Magnetic moments of ErCrPb (P-62m)

The starting structure is that of HfCoSn (P-62c), with Hf replaced by Er, Co replaced by Cr, and Sn replaced by Pb.

Method
VASP relaxed the atoms and the lattice in PBE, with PBE PAW potentials (Cr_pv, Er_3, Pb_d), a 520 eV cutoff, Gaussian smearing of 0.1 eV and 4×4×4 k-points along the computed cell's own vectors. The spins are collinear and spin–orbit coupling is left out, so no moment has an orbital part. An atom's moment is the part within a sphere round it, so the atoms' moments needn't add up to the cell's. In a test, such moments on V to Ni lay typically 0.2 to 0.4 μB from measured ordered moments. In a test, a search of spin orders like the one below ended with antiparallel spins for three in four known antiferromagnets, and with parallel ones for seven in eight ferromagnets.

Computing times, on virtual CPUs of a shared server
Method | k-points | Work | Runs | Total CPU time
PBE (VASP) | 4×4×4 | 1 cell of 18 atoms, relaxed | 5 | 4.6 h
A total includes any relaxation, mostly from another method's geometry, and further runs for band edges, spin states, other properties or references, whose cells and meshes can differ.

The 4f electrons of Er are frozen in the core, as in Er³⁺, so no computed moment includes theirs. By Hund's rules the free ion has 9 μB, from spin and orbit together, and a crystal's field can lower that. The PBE formation energy is against the pure elements, each relaxed by the same method, and has no fitted corrections. In a test on known compounds, such values lay typically 0.05 eV per atom from measured enthalpies, and over 0.18 in one case of ten.

Results
Net spin moment of the 18-atom cell, without the 4f electrons of Er: PBE gives 21.63 μB
Formation energy: PBE gives 0.061 eV/atom
Volume: PBE gives 23.26 Å³ per atom

In PBE the state given has parallel spins, and no gap or one of under 0.1 eV. Its spins started with sizes of 3 μB on Cr. The crystal was first relaxed from a start with parallel spins, and two other patterns of signs were then tried at that geometry. The first state is the one given. The nearest other had antiparallel spins that cancel, and lay 66 meV per atom of Cr above it. An order that wasn't tried may lie lower. The relaxation kept the symmetry of the atoms and their starting spins. Any distortions of under 0.02 Å were then averaged out. The crystal started in the space group P-62c and ended in P-62m.

As the formation energy is positive, the crystal is unstable against its elements in this method.

Structure
The crystal is hexagonal (P-62m). Its 18-atom cell in extended XYZ format, in Å:
18
Lattice="8.0239 0 0 -4.0119 6.9489 0 0 0 7.5105" pbc="T T T"
Cr 0 4.633 0
Cr 4.012 2.316 0
Cr 0 4.633 3.755
Cr 0 0 1.878
Cr 0 0 5.633
Cr 4.012 2.316 3.755
Er -1.548 2.681 1.878
Er 2.464 4.268 1.878
Er 3.096 0 1.878
Er -1.548 2.681 5.633
Er 2.464 4.268 5.633
Er 3.096 0 5.633
Pb 1.133 1.963 0
Pb -2.879 4.986 0
Pb -2.879 4.986 3.755
Pb 5.757 0 0
Pb 5.757 0 3.755
Pb 1.133 1.963 3.755

Spin moments in μB, without the 4f electrons of Er, in the same order of atoms:
PBE: 3.38 3.38 3.38 3.45 3.45 3.38 0.02 0.02 0.02 0.02 0.02 0.02 −0.09 −0.09 −0.09 −0.09 −0.09 −0.09